Relaxed structures: Ge2MnTe4

In a sheet of Ge2MnTe4, every Te atom was replaced by S or Se. Each began in the structure of Ge2MnTe4, and the atoms and the in-plane lattice relaxed within its symmetry.

A sheet of Ge2MnTe4, spin-polarized, relaxed in rev-vdW-DF2 (VASP):
7
Lattice="3.9797 0 0 -1.9899 3.4466 0 0 0 23.4749" pbc="T T F"
Te 0 0 6.392
Ge 0 2.298 7.917
Te 1.99 1.149 10.339
Ge 0 0 11.879
Te 0 2.298 14.14
Mn 1.99 1.149 15.603
Te 0 0 17.04

A sheet of Ge2MnS4, spin-polarized, relaxed in rev-vdW-DF2 (VASP):
7
Lattice="3.452 0 0 -1.726 2.9895 0 0 0 22.2078" pbc="T T F"
S 0 0 5.627
Ge 0 1.993 6.992
S 1.726 0.997 10.118
Ge 0 0 11.465
S 0 1.993 13.605
Mn 1.726 0.997 14.903
S 0 0 16.139

A sheet of Ge2MnSe4, spin-polarized, relaxed in rev-vdW-DF2 (VASP):
7
Lattice="3.6576 0 0 -1.8288 3.1676 0 0 0 22.7518" pbc="T T F"
Se 0 0 5.933
Ge 0 2.112 7.372
Se 1.829 1.056 10.201
Ge 0 0 11.635
Se 0 2.112 13.873
Mn 1.829 1.056 15.238
Se 0 0 16.568
